Relaxed structures: Mg5ZnO6

In Mg5ZnO6, every O atom was replaced by S or Se. Each began in the structure of Mg5ZnO6, and the atoms and the lattice relaxed within its symmetry.

Mg5ZnO6 (Cmmm), relaxed in PBEsol+D3 (SIESTA):
{"group": "Cmmm", "cell": {"a": 4.214, "b": 12.639, "c": 4.214}, "sites": [["Mg", "2c", 0, 0.5, 0.5], ["Mg", "4i", 0, 0.3344, 0], ["Mg", "4j", 0, 0.1664, 0.5], ["O", "2b", 0, 0.5, 0], ["O", "2d", 0, 0, 0.5], ["O", "4i", 0, 0.1684, 0], ["O", "4j", 0, 0.3339, 0.5], ["Zn", "2a", 0, 0, 0]]}

Mg5ZnS6 (Cmmm), relaxed in PBEsol+D3 (SIESTA):
{"group": "Cmmm", "cell": {"a": 5.157, "b": 15.456, "c": 5.157}, "sites": [["Mg", "2c", 0, 0.5, 0.5], ["Mg", "4i", 0, 0.3332, 0], ["Mg", "4j", 0, 0.1658, 0.5], ["S", "2b", 0, 0.5, 0], ["S", "2d", 0, 0, 0.5], ["S", "4i", 0, 0.1629, 0], ["S", "4j", 0, 0.3325, 0.5], ["Zn", "2a", 0, 0, 0]]}

Mg5ZnSe6 (Cmmm), relaxed in PBEsol+D3 (SIESTA):
{"group": "Cmmm", "cell": {"a": 5.41, "b": 16.217, "c": 5.41}, "sites": [["Mg", "2c", 0, 0.5, 0.5], ["Mg", "4i", 0, 0.333, 0], ["Mg", "4j", 0, 0.1657, 0.5], ["Se", "2b", 0, 0.5, 0], ["Se", "2d", 0, 0, 0.5], ["Se", "4i", 0, 0.1622, 0], ["Se", "4j", 0, 0.3324, 0.5], ["Zn", "2a", 0, 0, 0]]}
